Relaxed structures: Si

In pure Si, one Si atom in 32 was replaced by Ga or Pb. All runs used one cell of 32 atoms, in which the atoms and the lattice relaxed.

Pb substituting for Si in Si (I41/amd), 1 in 32, relaxed in PBEsol (GPAW):
{"group": "I-4m2", "cell": {"a": 9.584, "c": 10.929}, "sites": [["Pb", "2d", 0, 0.5, 0.75], ["Si", "2a", 0, 0, 0], ["Si", "2b", 0, 0, 0.5], ["Si", "2c", 0, 0.5, 0.25], ["Si", "4e", 0, 0, 0.2353], ["Si", "4f", 0, 0.5, 0.0187], ["Si", "8i", 0, 0.2229, 0.6656], ["Si", "8i", 0, 0.2494, 0.4331], ["Si", "8i", 0, 0.2514, 0.1845], ["Si", "8i", 0, 0.2532, 0.9494], ["Si", "16j", 0.2453, 0.2497, 0.8798]]}
